Tetragonal Na3AsTe4 from first principles

This crystal was derived from Na3AsSe4 (P-421c; itself made from Na3PS4 by substitution) by replacing Se by Te.

Method
The geometry is from PBE (GPAW, 450 eV cutoff) under symmetry constraints. Values from the machine-learned potential SevenNet-l3i5 follow a separate relaxation.

Computing times, on virtual CPUs of a shared server
Method | k-points | One run
PBE (GPAW) | 5×5×4 | 3.4 min on 2 CPUs
SevenNet-l3i5 | n/a | under 1 s on 1 CPU
One run is the wall time to compute the 16-atom cell from scratch, at fixed geometry with those k-points, plus any analysis of its bands, orbitals and charges, which differs between methods.

The relaxed crystal lies within 0.1 Å of the higher symmetry I-43m. In a test of crystals so near a higher symmetry, about one in twenty had stopped over 1 meV per atom short of its minimum. The density of states is a broadened average over interpolated bands, and can be 20% or more from the value at the Fermi level itself.

Structure
{"space_group": "P-421c (No. 114)", "abc_angstrom": [7.931, 7.931, 7.933], "angles": [90, 90, 90], "sites": [["Na", "4d", 0.5, 0, 0.0036], ["Na", "2a", 0, 0, 0], ["As", "2b", 0, 0, 0.5], ["Te", "8e", 0.3085, 0.3105, 0.1905]]}

Properties
Property | PBE | SevenNet-l3i5
Formation energy (eV/atom) | −0.484 | −0.537
Volume per atom (Å³) | 31.18 | 31.33
Density of states within 0.4 eV of E_F (states/eV per atom) | 0.26 | n/a

It has no band gap in PBE, and the states at the Fermi level are mainly Te p.

Stability
At 0 K, SevenNet-l3i5 finds a vibration that is very soft or unstable.